Relaxed structures: Li3IrO4

One point defect at a time was put into Li3IrO4: O vacancy (next to 2 Ir and 4 Li); O vacancy (next to 1 Ir and 5 Li). The perfect cell has 32 atoms. Its lattice was held, and the atoms relaxed.

Li3IrO4 (P-1), spin-polarized, relaxed in r2SCAN:
{"group": "P-1", "cell": {"a": 3.057, "b": 4.987, "c": 5.058, "alpha": 102.0, "beta": 107.19, "gamma": 90.24}, "sites": [["Ir", "1e", 0.5, 0.5, 0], ["Li", "1a", 0, 0, 0], ["Li", "2i", 0.2467, 0.7714, 0.5028], ["O", "2i", 0.1097, 0.3915, 0.2256], ["O", "2i", 0.3805, 0.1436, 0.76]]}

Li3IrO4 (P-1), spin-polarized, relaxed in PBEsol:
{"group": "P-1", "cell": {"a": 3.055, "b": 4.985, "c": 5.035, "alpha": 101.77, "beta": 107.29, "gamma": 90.2}, "sites": [["Ir", "1e", 0.5, 0.5, 0], ["Li", "1a", 0, 0, 0], ["Li", "2i", 0.2465, 0.773, 0.5018], ["O", "2i", 0.1096, 0.393, 0.225], ["O", "2i", 0.3806, 0.1421, 0.7599]]}

A neutral O vacancy (next to 2 Ir and 4 Li) in Li3IrO4 (P-1), 32-atom cell, spin-polarized, relaxed in r2SCAN:
31
Lattice="-0.021 -6.1135 0.0085 -3.7746 -1.5346 -4.8413 5.9007 1.5554 -4.9031" pbc="T T T"
Li 2.117 -3.028 -9.719
O 2.794 0.009 -7.852
O 2.784 -3.046 -7.838
Ir 1.567 -4.572 -7.31
Ir 1.593 -1.513 -7.296
O 0.359 -6.093 -6.763
O 0.366 -3.04 -6.778
Li 3.725 -3.102 -5.984
Li -1.131 -1.539 -6.003
Li 3.776 0.072 -6.043
Li -1.085 -4.588 -5.889
O 2.352 -4.569 -5.572
O -2.448 -3.115 -5.566
O 2.366 -1.52 -5.571
O -2.449 -6.052 -5.547
Li 1.008 -3.051 -4.909
Li 1.035 -6.102 -4.834
O -0.237 -4.521 -4.152
O 4.532 -3.035 -4.177
O -0.24 -1.578 -4.169
O 4.596 0.021 -4.201
Li 3.182 -4.723 -3.76
Li -1.637 -3.042 -3.758
Li 3.21 -1.359 -3.78
Li -1.597 -6.09 -3.683
O 1.746 0.005 -2.977
Ir 0.542 -4.475 -2.427
Ir 0.547 -1.625 -2.447
O -0.699 -6.104 -1.888
O -0.694 -3.044 -1.888
Li -0.044 -6.121 -0.027

A neutral O vacancy (next to 2 Ir and 4 Li) in Li3IrO4 (P-1), 32-atom cell, spin-polarized, relaxed in PBEsol:
31
Lattice="-0.0197 -6.1101 0.0067 -3.7633 -1.5343 -4.8512 5.8626 1.552 -4.8962" pbc="T T T"
Li 2.086 -3.032 -9.719
O 2.753 -3.048 -7.833
O 2.762 0.007 -7.847
Ir 1.548 -4.572 -7.313
Ir 1.571 -1.515 -7.3
O 0.353 -6.093 -6.772
O 0.362 -3.041 -6.785
Li 3.684 -3.097 -5.97
Li -1.134 -1.541 -6.009
Li 3.729 0.06 -6.024
Li -1.079 -4.582 -5.915
O -2.446 -6.043 -5.553
O 2.335 -4.572 -5.567
O -2.448 -3.121 -5.572
O 2.348 -1.52 -5.564
Li 5.805 -4.564 -4.923
Li 1.024 -3.048 -4.902
Li 1.056 0.008 -4.843
O -0.237 -4.512 -4.16
O 4.5 -3.037 -4.178
O -0.245 -1.584 -4.176
O 4.567 0.02 -4.205
Li 3.16 -4.711 -3.76
Li -1.632 -3.043 -3.776
Li 3.188 -1.371 -3.78
Li -1.593 -6.086 -3.696
O 1.722 0.005 -2.966
Ir 0.533 -4.466 -2.428
Ir 0.537 -1.63 -2.448
O -0.686 -6.1 -1.904
O -0.692 -3.043 -1.898

A neutral O vacancy (next to 1 Ir and 5 Li) in Li3IrO4 (P-1), 32-atom cell, spin-polarized, relaxed in r2SCAN:
31
Lattice="-0.021 -6.1135 0.0085 -3.7746 -1.5346 -4.8413 5.9007 1.5554 -4.9031" pbc="T T T"
O 2.793 -3.052 -7.833
O 2.797 -0.005 -7.828
Ir 1.57 -4.585 -7.309
Ir 1.577 -1.523 -7.299
O 0.375 -3.052 -6.76
O 0.359 -6.114 -6.747
Li -1.177 -1.448 -6.136
Li 3.711 -3.048 -5.957
Li 3.778 0.01 -6.026
Li -1.137 -4.579 -5.932
O 2.4 -4.581 -5.567
O -2.452 -6.107 -5.497
O -2.333 -2.962 -5.479
O 2.299 -1.532 -5.534
Li 1.194 -5.953 -4.879
Li 1.166 -3.221 -4.915
Li 5.852 -1.543 -4.919
Li -3.675 -1.51 -4.84
O -0.285 -4.572 -4.201
O 4.556 -3.05 -4.198
O 4.6 0.003 -4.205
Li 3.258 -4.607 -3.783
Li 3.174 -1.491 -3.756
Li -1.764 -5.866 -3.712
Li -1.763 -3.267 -3.625
O 1.648 -3.032 -2.996
O 1.747 0.03 -3.001
Ir 0.504 -4.581 -2.441
Ir 0.556 -1.526 -2.353
O -0.684 -6.138 -1.973
O -0.706 -3.058 -1.906

A neutral O vacancy (next to 1 Ir and 5 Li) in Li3IrO4 (P-1), 32-atom cell, spin-polarized, relaxed in PBEsol:
31
Lattice="-0.0197 -6.1101 0.0067 -3.7633 -1.5343 -4.8512 5.8626 1.552 -4.8962" pbc="T T T"
O 2.767 -3.043 -7.823
O 2.772 0.004 -7.818
Ir 1.553 -4.574 -7.314
Ir 1.559 -1.514 -7.301
O 0.356 -6.1 -6.767
O 0.365 -3.038 -6.769
Li -1.21 -1.492 -6.127
Li 3.731 0.03 -5.998
Li -1.165 -4.609 -5.935
Li 3.678 -3.058 -5.948
O 2.381 -4.57 -5.562
O -2.435 -6.131 -5.494
O -2.37 -3.018 -5.493
O 2.276 -1.523 -5.522
Li 1.173 -5.937 -4.903
Li 1.152 -3.218 -4.908
Li -3.653 -1.51 -4.856
O -0.285 -4.565 -4.21
O 4.531 -3.028 -4.203
O 4.567 0.011 -4.205
Li 3.254 -4.563 -3.789
Li 3.18 -1.497 -3.772
Li -1.756 -5.877 -3.714
Li -1.759 -3.277 -3.652
O 1.655 -3.062 -2.963
O 1.682 0.004 -2.997
Ir 0.496 -4.581 -2.441
Ir 0.536 -1.528 -2.385
O -0.672 -6.11 -1.955
O -0.672 -3.047 -1.936
Li -0.017 -3.087 -0.018
